Hexagonal Sm4Cr5Fe3 from first principles

The starting structure is that of ZrCr2 (P63/mmc), with Zr replaced by Sm, and the Cr on one of its sites replaced by Fe.

Method
VASP relaxed the atoms and the lattice in PBE, with PBE PAW potentials (Cr_pv, Fe_pv, Sm_3), a 520 eV cutoff, Gaussian smearing of 0.1 eV and 6×6×2 k-points along the computed cell's own vectors. The spins are collinear and spin–orbit coupling is left out, so no moment has an orbital part. An atom's moment is the part within a sphere round it, so the atoms' moments needn't add up to the cell's. In a test, such moments on V to Ni lay typically 0.2 to 0.4 μB from measured ordered moments.

Computing times, on virtual CPUs of a shared Intel Xeon server
Method | k-points | Work | Runs | Total CPU time
PBE (VASP) | 6×6×2 | 1 cell of 24 atoms, relaxed | 10 | 21 h
A total includes any relaxation, mostly from another method's geometry, and further runs for band edges, spin states, other properties or references, whose cells and meshes can differ.

The 4f electrons of Sm are frozen in the core, as in Sm³⁺, so no computed moment includes theirs. By Hund's rules the free ion has 0.71 μB, from spin and orbit together, and a crystal's field can lower that. The PBE formation energy is against the pure elements, each relaxed by the same method, and has no fitted corrections. In a test on known compounds, such values lay typically 0.05 eV per atom from measured enthalpies, and over 0.18 in one case of ten.

Results
Property | Method and value
Net spin moment of the 24-atom cell, without the 4f electrons of Sm | PBE gives 13.51 μB
Formation energy | PBE gives 0.289 eV/atom
Volume | PBE gives 17.61 Å³ per atom

In PBE the state given has antiparallel spins that don't cancel, and no gap or one of under 0.1 eV. Its spins started with sizes of 3 μB on Cr and 3 μB on Fe. The crystal was relaxed from a start with parallel spins. No other order was tried, so the true one is left open. The relaxation kept the symmetry of the atoms and their starting spins. Any distortions of under 0.02 Å were then averaged out.

As the formation energy is positive, the crystal is unstable against its elements in this method.

Structure
The crystal is hexagonal, P63/mmc (No. 194), with a = 5.513 Å, c = 16.061 Å. These and the sites are of the conventional cell, and the computed one has 24 atoms.

Element | Site | Position | Spin moment in PBE, without the 4f electrons of Sm (μB)
Cr | 6h | 0.1733, 0.3466, 1/4 | 1.81
Cr | 4f | 1/3, 2/3, 0.1298 | −2.02
Fe | 6g | 0, 1/2, 0 | 2.10
Sm | 4f | 2/3, 1/3, 0.1525 | −0.12
Sm | 4e | 0, 0, 0.0954 | −0.18